Relaxed structures: Sr2Pd

In Sr2Pd, one Pd atom in 9 was replaced by Li, Pt or Au. All runs used one cell of 27 atoms, in which the atoms and the lattice relaxed.

Sr2Pd (I4/mmm), relaxed in r2SCAN:
{"group": "I4/mmm", "cell": {"a": 3.794, "c": 14.444}, "sites": [["Pd", "2a", 0, 0, 0], ["Sr", "4e", 0, 0, 0.3764]]}

Sr2Pd (I4/mmm), relaxed in PBEsol:
{"group": "I4/mmm", "cell": {"a": 3.738, "c": 14.115}, "sites": [["Pd", "2a", 0, 0, 0], ["Sr", "4e", 0, 0, 0.3753]]}

Li substituting for Pd in Sr2Pd (I4/mmm), 1 in 9, relaxed in r2SCAN:
{"group": "I4/mmm", "cell": {"a": 11.472, "c": 14.474}, "sites": [["Li", "2a", 0, 0, 0], ["Pd", "8h", 0.1626, 0.1626, 0.5], ["Pd", "8i", 0, 0.3213, 0], ["Sr", "4e", 0, 0, 0.3736], ["Sr", "16m", 0.1744, 0.1744, 0.1281], ["Sr", "16n", 0, 0.3351, 0.3779]]}

Li substituting for Pd in Sr2Pd (I4/mmm), 1 in 9, relaxed in PBEsol:
{"group": "I4/mmm", "cell": {"a": 11.298, "c": 14.142}, "sites": [["Li", "2a", 0, 0, 0], ["Pd", "8h", 0.1628, 0.1628, 0.5], ["Pd", "8i", 0, 0.3212, 0], ["Sr", "4e", 0, 0, 0.3727], ["Sr", "16m", 0.1744, 0.1744, 0.1291], ["Sr", "16n", 0, 0.3352, 0.3769]]}

Pt substituting for Pd in Sr2Pd (I4/mmm), 1 in 9, relaxed in r2SCAN:
{"group": "I4/mmm", "cell": {"a": 11.363, "c": 14.442}, "sites": [["Pd", "8h", 0.1671, 0.1671, 0.5], ["Pd", "8i", 0, 0.3374, 0], ["Pt", "2a", 0, 0, 0], ["Sr", "4e", 0, 0, 0.3767], ["Sr", "16m", 0.165, 0.165, 0.1224], ["Sr", "16n", 0, 0.3326, 0.3759]]}

Pt substituting for Pd in Sr2Pd (I4/mmm), 1 in 9, relaxed in PBEsol:
{"group": "I4/mmm", "cell": {"a": 11.2, "c": 14.111}, "sites": [["Pd", "8h", 0.167, 0.167, 0.5], ["Pd", "8i", 0, 0.3374, 0], ["Pt", "2a", 0, 0, 0], ["Sr", "4e", 0, 0, 0.3755], ["Sr", "16m", 0.1651, 0.1651, 0.1236], ["Sr", "16n", 0, 0.3326, 0.3747]]}

Au substituting for Pd in Sr2Pd (I4/mmm), 1 in 9, relaxed in r2SCAN:
{"group": "I4/mmm", "cell": {"a": 11.399, "c": 14.459}, "sites": [["Au", "2a", 0, 0, 0], ["Pd", "8h", 0.1659, 0.1659, 0.5], ["Pd", "8i", 0, 0.3341, 0], ["Sr", "4e", 0, 0, 0.3758], ["Sr", "16m", 0.1686, 0.1686, 0.1247], ["Sr", "16n", 0, 0.3334, 0.3764]]}

Au substituting for Pd in Sr2Pd (I4/mmm), 1 in 9, relaxed in PBEsol:
{"group": "I4/mmm", "cell": {"a": 11.241, "c": 14.121}, "sites": [["Au", "2a", 0, 0, 0], ["Pd", "8h", 0.1656, 0.1656, 0.5], ["Pd", "8i", 0, 0.3341, 0], ["Sr", "4e", 0, 0, 0.3746], ["Sr", "16m", 0.1687, 0.1687, 0.1256], ["Sr", "16n", 0, 0.3334, 0.3753]]}
